Relaxed structures: AlBiS2

In AlBiS2, a fraction x of the Al atoms was replaced by Ga. Every composition used one cell of 16 atoms with 4 of these sites, and the atoms and the lattice relaxed.

AlBiS2 (P-1), relaxed in PBEsol (VASP):
{"group": "P-1", "cell": {"a": 3.48, "b": 6.096, "c": 8.4, "alpha": 82.43, "beta": 78.22, "gamma": 89.81}, "sites": [["Al", "1b", 0, 0, 0.5], ["Al", "1h", 0.5, 0.5, 0.5], ["Bi", "2i", 0.2025, 0.75, 0], ["S", "2i", 0.0734, 0.6961, 0.3402], ["S", "2i", 0.4166, 0.8039, 0.6599]]}

GaBiS2 (P-1), relaxed in PBEsol (VASP):
{"group": "P-1", "cell": {"a": 3.521, "b": 6.165, "c": 8.445, "alpha": 82.19, "beta": 78.09, "gamma": 89.92}, "sites": [["Bi", "2i", 0.1984, 0.7502, 0], ["Ga", "1b", 0, 0, 0.5], ["Ga", "1h", 0.5, 0.5, 0.5], ["S", "2i", 0.0729, 0.6972, 0.337], ["S", "2i", 0.4116, 0.8029, 0.6631]]}
